Relaxed structures: MoNi3

Films of MoNi3 with (100) faces were cut to different thicknesses. Each has the bulk's composition, and bare surfaces. The in-plane lattice was held at the bulk's, and all atoms relaxed.

MoNi3 (Pmmn), relaxed in PBE (VASP):
{"group": "Pmmn", "origin": 2, "cell": {"a": 4.237, "b": 5.03, "c": 4.464}, "sites": [["Mo", "2a", 0.25, 0.25, 0.6549], ["Ni", "2b", 0.25, 0.75, 0.6653], ["Ni", "4e", 0.25, 0.5014, 0.1601]]}

MoNi3 (Pmmn), relaxed in PW91 (SIESTA):
{"group": "Pmmn", "origin": 2, "cell": {"a": 4.233, "b": 5.041, "c": 4.464}, "sites": [["Mo", "2a", 0.25, 0.25, 0.6549], ["Ni", "2b", 0.25, 0.75, 0.6647], ["Ni", "4e", 0.25, 0.5016, 0.1599]]}

The (100) surface of MoNi3 (Pmmn), 4.2 Å film, relaxed in PBE (VASP):
8
Lattice="5.0295 0 0 0 4.4639 0 0 0 15.1183" pbc="T T F"
Ni 0 2.929 6.434
Ni 1.244 0.712 6.508
Ni 3.786 0.712 6.508
Mo 2.515 2.876 6.703
Mo 0 1.588 8.416
Ni 1.271 3.752 8.61
Ni 3.759 3.752 8.61
Ni 2.515 1.535 8.684

The (100) surface of MoNi3 (Pmmn), 4.2 Å film, relaxed in PW91 (SIESTA):
8
Lattice="5.0408 0 0 0 4.4635 0 0 0 15.1183" pbc="T T F"
Ni 1.246 0.723 6.509
Ni 3.795 0.723 6.509
Ni 0 2.938 6.462
Mo 2.52 2.895 6.69
Mo 0 1.569 8.428
Ni 1.274 3.741 8.609
Ni 3.766 3.741 8.609
Ni 2.52 1.526 8.657

The (100) surface of MoNi3 (Pmmn), 6.4 Å film, relaxed in PBE (VASP):
12
Lattice="5.0295 0 0 0 4.4639 0 0 0 17.2366" pbc="T T F"
Ni 0 2.969 6.527
Ni 1.237 0.731 6.551
Ni 3.793 0.731 6.551
Mo 2.515 2.924 6.598
Mo 0 1.53 8.618
Ni 2.515 1.493 8.618
Ni 1.266 3.724 8.618
Ni 3.763 3.724 8.618
Mo 2.515 2.924 10.639
Ni 1.237 0.731 10.686
Ni 3.793 0.731 10.686
Ni 0 2.969 10.71

The (100) surface of MoNi3 (Pmmn), 6.4 Å film, relaxed in PW91 (SIESTA):
12
Lattice="5.0408 0 0 0 4.4635 0 0 0 17.2366" pbc="T T F"
Ni 0 2.966 6.537
Ni 1.237 0.734 6.555
Ni 3.803 0.734 6.555
Mo 2.52 2.925 6.599
Mo 0 1.525 8.618
Ni 2.52 1.491 8.618
Ni 1.269 3.721 8.618
Ni 3.772 3.721 8.618
Mo 2.52 2.925 10.637
Ni 1.237 0.734 10.682
Ni 3.803 0.734 10.682
Ni 0 2.966 10.699

The (100) surface of MoNi3 (Pmmn), 8.5 Å film, relaxed in PBE (VASP):
16
Lattice="5.0295 0 0 0 4.4639 0 0 0 19.3549" pbc="T T F"
Ni 1.238 0.747 6.533
Ni 3.791 0.747 6.533
Ni 0 2.997 6.528
Mo 2.515 2.923 6.607
Mo 0 1.546 8.569
Ni 2.515 1.518 8.621
Ni 1.264 3.745 8.639
Ni 3.765 3.745 8.639
Ni 1.25 0.719 10.716
Ni 3.779 0.719 10.716
Ni 0 2.946 10.734
Mo 2.515 2.918 10.786
Mo 0 1.541 12.748
Ni 2.515 1.467 12.827
Ni 1.276 3.717 12.822
Ni 3.753 3.717 12.822

The (100) surface of MoNi3 (Pmmn), 8.5 Å film, relaxed in PW91 (SIESTA):
16
Lattice="5.0408 0 0 0 4.4635 0 0 0 19.3549" pbc="T T F"
Ni 1.239 0.746 6.544
Ni 3.801 0.746 6.544
Ni 0 2.986 6.541
Mo 2.52 2.923 6.61
Mo 0 1.54 8.569
Ni 2.52 1.512 8.63
Ni 1.268 3.742 8.64
Ni 3.773 3.742 8.64
Ni 1.252 0.722 10.715
Ni 3.789 0.722 10.715
Ni 0 2.951 10.725
Mo 2.52 2.924 10.786
Mo 0 1.54 12.744
Ni 2.52 1.478 12.814
Ni 1.281 3.718 12.811
Ni 3.76 3.718 12.811
